Relaxed structures: MgCd3Sn2O8

In MgCd3Sn2O8, one Sn atom in 4 was replaced by In or Sb. All runs used one cell of 28 atoms, in which the atoms and the lattice relaxed.

MgCd3Sn2O8 (Imm2), relaxed in r2SCAN:
{"group": "Imm2", "cell": {"a": 6.325, "b": 6.418, "c": 9.289}, "sites": [["Cd", "2b", 0, 0.5, 0.1398], ["Cd", "4c", 0.2468, 0.5, 0.75], ["Mg", "2a", 0, 0, 0.8575], ["O", "4c", 0.2183, 0, 0.4995], ["O", "4c", 0.2262, 0.5, 0.4946], ["O", "4d", 0, 0.2384, 0.284], ["O", "4d", 0, 0.2452, 0.7219], ["Sn", "4d", 0, 0.2501, 0.5014]]}

MgCd3Sn2O8 (Imm2), relaxed in PBEsol:
{"group": "Imm2", "cell": {"a": 6.314, "b": 6.426, "c": 9.273}, "sites": [["Cd", "2b", 0, 0.5, 0.1406], ["Cd", "4c", 0.2465, 0.5, 0.75], ["Mg", "2a", 0, 0, 0.8578], ["O", "4c", 0.22, 0, 0.4995], ["O", "4c", 0.2271, 0.5, 0.4945], ["O", "4d", 0, 0.2375, 0.2826], ["O", "4d", 0, 0.2462, 0.7228], ["Sn", "4d", 0, 0.2503, 0.5014]]}

MgCd3Sn2O8 (Imm2), relaxed in r2SCAN+D3(BJ)-ATM:
{"group": "Imm2", "cell": {"a": 6.302, "b": 6.405, "c": 9.273}, "sites": [["Cd", "2b", 0, 0.5, 0.1397], ["Cd", "4c", 0.2468, 0.5, 0.75], ["Mg", "2a", 0, 0, 0.8579], ["O", "4c", 0.2188, 0, 0.4992], ["O", "4c", 0.2269, 0.5, 0.4946], ["O", "4d", 0, 0.2388, 0.284], ["O", "4d", 0, 0.2447, 0.722], ["Sn", "4d", 0, 0.2501, 0.5014]]}

In substituting for Sn in MgCd3Sn2O8 (Imm2), 1 in 4, spin-polarized, relaxed in r2SCAN:
28
Lattice="-6.3319 0 0 0 -6.4222 0.0326 0 -0.0463 9.2842" pbc="T T T"
Sn -3.166 -4.819 0.038
Sn -3.166 -1.604 0.02
Cd 0 -3.226 1.278
O -3.166 -4.787 2.104
O -3.166 -1.61 2.076
Cd -4.724 -6.423 2.382
Cd -1.608 -6.423 2.382
O 0 -4.94 2.548
O 0 -1.531 2.596
Mg -3.166 -3.175 3.39
O -4.863 -3.153 4.602
O -1.469 -3.153 4.602
O -4.928 -0.088 4.628
O -1.404 -0.088 4.628
In 0 -4.83 4.688
Sn 0 -1.635 4.659
Cd -3.166 -0.08 5.899
O 0 -1.627 6.748
O 0 -4.849 6.859
Cd -4.764 -3.263 6.951
Cd -1.568 -3.263 6.951
O -3.166 -4.795 7.285
O -3.166 -1.748 7.279
Mg 0 -0.04 7.998
O -4.582 -0.049 9.239
O -1.75 -0.049 9.239
O -4.531 -3.256 9.293
O -1.801 -3.256 9.293

In substituting for Sn in MgCd3Sn2O8 (Imm2), 1 in 4, spin-polarized, relaxed in PBEsol:
28
Lattice="-6.3237 0 0 0 -6.4288 0.0327 0 -0.0466 9.2626" pbc="T T T"
Sn -3.162 -4.824 0.038
Sn -3.162 -1.604 0.02
Cd 0 -3.232 1.286
O -3.162 -4.8 2.107
O -3.162 -1.602 2.08
Cd -4.718 -6.428 2.376
Cd -1.605 -6.428 2.376
O 0 -4.95 2.536
O 0 -1.526 2.578
Mg -3.162 -3.179 3.384
O -4.854 -3.159 4.593
O -1.47 -3.159 4.593
Sn 0 -1.638 4.649
O -4.914 -0.087 4.619
O -1.41 -0.087 4.619
In 0 -4.834 4.676
Cd -3.162 -0.08 5.89
O 0 -1.637 6.741
O 0 -4.846 6.843
Cd -4.76 -3.268 6.935
Cd -1.563 -3.268 6.935
O -3.162 -1.757 7.248
O -3.162 -4.796 7.254
Mg 0 -6.466 8.011
O -4.582 -0.05 9.215
O -1.742 -0.05 9.215
O -4.535 -3.259 9.273
O -1.788 -3.259 9.273

In substituting for Sn in MgCd3Sn2O8 (Imm2), 1 in 4, spin-polarized, relaxed in r2SCAN+D3(BJ)-ATM:
28
Lattice="-6.312 0 0 0 -6.409 0.0329 0 -0.0468 9.2666" pbc="T T T"
Sn -3.156 -4.809 0.038
Sn -3.156 -1.601 0.02
Cd 0 -3.219 1.274
O -3.156 -4.775 2.101
O -3.156 -1.61 2.073
Cd -4.708 -6.409 2.378
Cd -1.604 -6.409 2.378
O 0 -4.928 2.543
O 0 -1.529 2.59
Mg -3.156 -3.169 3.385
O -4.845 -3.148 4.594
O -1.467 -3.148 4.594
O -4.91 -0.088 4.618
O -1.402 -0.088 4.618
In 0 -4.82 4.68
Sn 0 -1.631 4.65
Cd -3.156 -0.08 5.888
O 0 -1.622 6.737
O 0 -4.843 6.848
Cd -4.75 -3.257 6.937
Cd -1.562 -3.257 6.937
O -3.156 -4.788 7.27
O -3.156 -1.743 7.265
Mg 0 -0.041 7.987
O -4.571 -0.05 9.222
O -1.741 -0.05 9.222
O -4.519 -3.25 9.273
O -1.793 -3.25 9.273

Sb substituting for Sn in MgCd3Sn2O8 (Imm2), 1 in 4, relaxed in r2SCAN:
28
Lattice="-6.3608 0 0 0 -6.439 -0.0185 0 0.0266 9.3178" pbc="T T T"
Sn -3.18 -4.833 -0.004
O -4.564 -3.223 -0.01
O -1.797 -3.223 -0.01
Sn -3.18 -1.611 0.007
Cd 0 -3.198 1.278
O -3.18 -4.823 2.056
O -3.18 -1.645 2.072
Cd -4.753 -0.008 2.307
Cd -1.608 -0.008 2.307
O 0 -4.883 2.672
O 0 -1.524 2.655
Mg -3.18 -3.244 3.29
O -5.001 -6.368 4.641
O -1.359 -6.368 4.641
O -4.952 -3.262 4.599
O -1.408 -3.262 4.599
Sb 0 -4.815 4.654
Sn 0 -1.594 4.675
Cd -3.18 -6.395 5.951
O 0 -4.844 6.671
O 0 -1.56 6.724
Cd -4.788 -3.183 7.002
Cd -1.573 -3.183 7.002
O -3.18 -4.713 7.287
O -3.18 -1.653 7.293
Mg 0 0.012 8.005
O -4.62 0.025 9.264
O -1.741 0.025 9.264

Sb substituting for Sn in MgCd3Sn2O8 (Imm2), 1 in 4, relaxed in PBEsol:
28
Lattice="-6.3472 0 0 0 -6.4483 -0.0183 0 0.0264 9.3021" pbc="T T T"
Sn -3.174 -4.841 -0.004
O -4.565 -3.227 -0.009
O -1.782 -3.227 -0.009
Sn -3.174 -1.612 0.008
Cd 0 -3.202 1.284
O -3.174 -4.837 2.06
O -3.174 -1.641 2.077
Cd -4.74 -0.009 2.302
Cd -1.607 -0.009 2.302
O 0 -1.521 2.636
O 0 -4.896 2.651
Mg -3.174 -3.248 3.288
O -4.976 -6.383 4.634
O -1.371 -6.383 4.634
Sb 0 -4.822 4.647
O -4.933 -3.263 4.589
O -1.414 -3.263 4.589
Sn 0 -1.598 4.665
Cd -3.174 -6.403 5.953
O 0 -4.845 6.672
O 0 -1.57 6.719
Cd -4.781 -3.188 6.991
Cd -1.566 -3.188 6.991
O -3.174 -4.712 7.262
O -3.174 -1.661 7.267
Mg 0 0.011 7.995
O -4.616 0.025 9.248
O -1.732 0.025 9.248

Sb substituting for Sn in MgCd3Sn2O8 (Imm2), 1 in 4, relaxed in r2SCAN+D3(BJ)-ATM:
28
Lattice="-6.3369 0 0 0 -6.4263 -0.0187 0 0.0269 9.3006" pbc="T T T"
Sn -3.168 -4.824 -0.004
Sn -3.168 -1.608 0.008
Cd 0 -3.191 1.275
O -3.168 -4.81 2.054
O -3.168 -1.645 2.07
Cd -4.734 -0.008 2.302
Cd -1.603 -0.008 2.302
O 0 -4.871 2.667
O 0 -1.523 2.65
Mg -3.168 -3.238 3.289
O -4.979 -6.355 4.629
O -1.358 -6.355 4.629
Sb 0 -4.805 4.645
O -4.929 -3.256 4.591
O -1.408 -3.256 4.591
Sn 0 -1.59 4.666
Cd -3.168 -6.382 5.938
O 0 -4.837 6.659
O 0 -1.553 6.713
Cd -4.771 -3.177 6.988
Cd -1.566 -3.177 6.988
O -3.168 -4.705 7.272
O -3.168 -1.647 7.278
Mg 0 0.013 7.995
O -4.607 0.026 9.247
O -1.73 0.026 9.247
O -4.55 -3.19 9.289
O -1.787 -3.19 9.289
